Crystal record: Sc3Zn2Ge (P-3m1)

This crystal was modelled from Sc3Zn2Ga (P-3m1) by replacing Ga by Ge.

Our DFT code relaxed the cell in r2SCAN, with our DFT code's soft PAW datasets, plane waves to 500 eV, Gaussian smearing of 0.1 eV. A copy was also relaxed with the hybrid HSE06 (our DFT code), PBEsol (our DFT code) and the machine-learned potential PET-MAD-S 1.6.

Computing times, on virtual CPUs of a shared AMD EPYC server
Method | k-points | One run
r2SCAN (our DFT code) | 9×9×6 | 41 s on 1 CPU
PBEsol (our DFT code) | 9×9×6 | 28 s on 1 CPU
r2SCAN (our DFT code, second run) | 9×9×6 | 57 s on 2 CPUs
MS1 (VASP) | 9×9×6 | not given
HSE06 (our DFT code) | 7×7×5 | 36 s on 4 CPUs
PET-MAD-S 1.6 | n/a | under 1 s on 1 CPU
One run is the wall time to compute the 6-atom cell from scratch, at fixed geometry with those k-points, plus any analysis of its bands, orbitals and charges, which differs between methods.

HSE06 tends to make a metal's bands too wide and its moments too large, so a GGA is often nearer to measurement. The density of states is a broadened average over interpolated bands, and can be 20% or more from the value at the Fermi level itself.

The crystal is trigonal (P-3m1). Its primitive cell in fractional coordinates:
a, b, c = 4.685, 4.685, 5.793 Å; α, β, γ = 90°, 90°, 120°
Sc 0 0 0
Sc 0.3333 0.6667 0.3447
Sc 0.6667 0.3333 0.6553
Zn 0.3333 0.6667 0.8679
Zn 0.6667 0.3333 0.1321
Ge 0 0 0.5

At 0 K, r2SCAN finds no imaginary vibration at the zone centre.

Formation energy (eV/atom): r2SCAN gives −0.568, HSE06 gives −0.545, PBEsol gives −0.553, PET-MAD-S 1.6 gives −0.579
Volume per atom (Å³): r2SCAN gives 18.35, HSE06 gives 18.57, PBEsol gives 17.85, PET-MAD-S 1.6 gives 18.52
Bulk modulus (GPa): HSE06 gives 84, PBEsol gives 87, PET-MAD-S 1.6 gives 77
Density of states at E_F (states/eV per atom): r2SCAN gives 0.53, HSE06 gives 0.40, PBEsol gives 0.59
Shear modulus (GPa): HSE06 gives 47, PBEsol gives 45, PET-MAD-S 1.6 gives 37
Debye temperature from elasticity (K): HSE06 gives 380, PBEsol gives 373, PET-MAD-S 1.6 gives 340

It has no band gap in r2SCAN, and the states at the Fermi level are mainly Sc d. It has none in HSE06 either.